Computed properties of CaCrO2 (Cmcm)

CaCrO2 was modelled from CaCuO2 (Cmcm) by replacing Cu by Cr.

We optimised the atoms and lattice with plane-wave r2SCAN in our DFT code, keeping the symmetry. For comparison we relaxed it with PBEsol (our DFT code) and the machine-learned potential CHGNet 0.3.0.

Computing times, on virtual CPUs of a shared AMD EPYC server
Method | k-points | One run
r2SCAN (our DFT code) | 11×10×11 | 87 s on 2 CPUs
PBEsol (our DFT code) | 11×10×11 | 1.9 min on 1 CPU
OFR2 (VASP) | 11×10×11 | not given
r2SCAN+rVV10 (our DFT code) | 11×10×11 | 53 s on 2 CPUs
HSE06 (our DFT code) | 9×8×9 | 45 s on 16 CPUs
HSE06 (VASP) | 6×5×6 | not given
CHGNet 0.3.0 | n/a | under 1 s on 1 CPU
PBEsol+DMFT (w2dynamics) | 10×10×10 | not given
One run is the wall time to compute the 8-atom cell from scratch, at fixed geometry with those k-points, plus any analysis of its bands, orbitals and charges, which differs between methods. DMFT's k-points and times are for primitive cells, which can have fewer atoms, and one run covers its bands and all the iterations of its loop.

r2SCAN tends to overstate a metal's moments. r2SCAN often misses the gap of magnetic compounds like this one. The density of states is a broadened average over interpolated bands, and can be 20% or more from the value at the Fermi level itself. Bulk CaCrO2 was computed with parallel spins. At its relaxed geometry under PBEsol, the lower of two antiparallel starts ends about 270 meV per magnetic atom lower, so the moment, gap and stability given are not the ground state's. That test may not hold for r2SCAN, which finds much larger moments.

Property | r2SCAN | PBEsol | CHGNet 0.3.0
Formation energy (eV/atom) | −2.459 | −2.147 | n/a
Spin moment per atom (μB) | 0.97 | 0.79 | n/a
Volume per atom (Å³) | 13.18 | 12.50 | 13.52
Bulk modulus (GPa) | n/a | 109 | 86
Density of states at E_F (states/eV per atom) | 0.19 | 0.42 | n/a
Shear modulus (GPa) | n/a | 62 | 32

It has no band gap in r2SCAN, and the states at the Fermi level are mainly Cr d. Dynamical mean-field theory (PBEsol+DMFT in w2dynamics; U = 5.7 eV and J = 0.7 eV on Cr d; a static U of 8 eV on O p) describes the paramagnet at 600 K. Such results depend on U and J, and a gap is typically 0.6 eV off. The paramagnet is an insulator, whose states are 78% Cr d just below the gap and 65% just above. It has a gap of about 2.2 eV and unscreened d moments of up to 3.8 μB.

At 0 K, r2SCAN finds no imaginary vibration at the zone centre, though CHGNet 0.3.0 finds it unstable, with imaginary vibration in a supercell of 64 atoms (down to 47i cm⁻¹).

The crystal is orthorhombic (Cmcm). Its primitive cell in extended XYZ format, in Å:
8
Lattice="3.3354 0 0 0 0 3.8966 1.6677 -8.1109 0" pbc="T T T"
O 1.668 -3.005 2.922
O 3.335 -5.105 0.974
O 3.335 -7.134 2.922
O 1.668 -0.977 0.974
Ca 1.668 -5.275 2.922
Ca 3.335 -2.836 0.974
Cr 1.668 -1.045 2.922
Cr 3.335 -7.066 0.974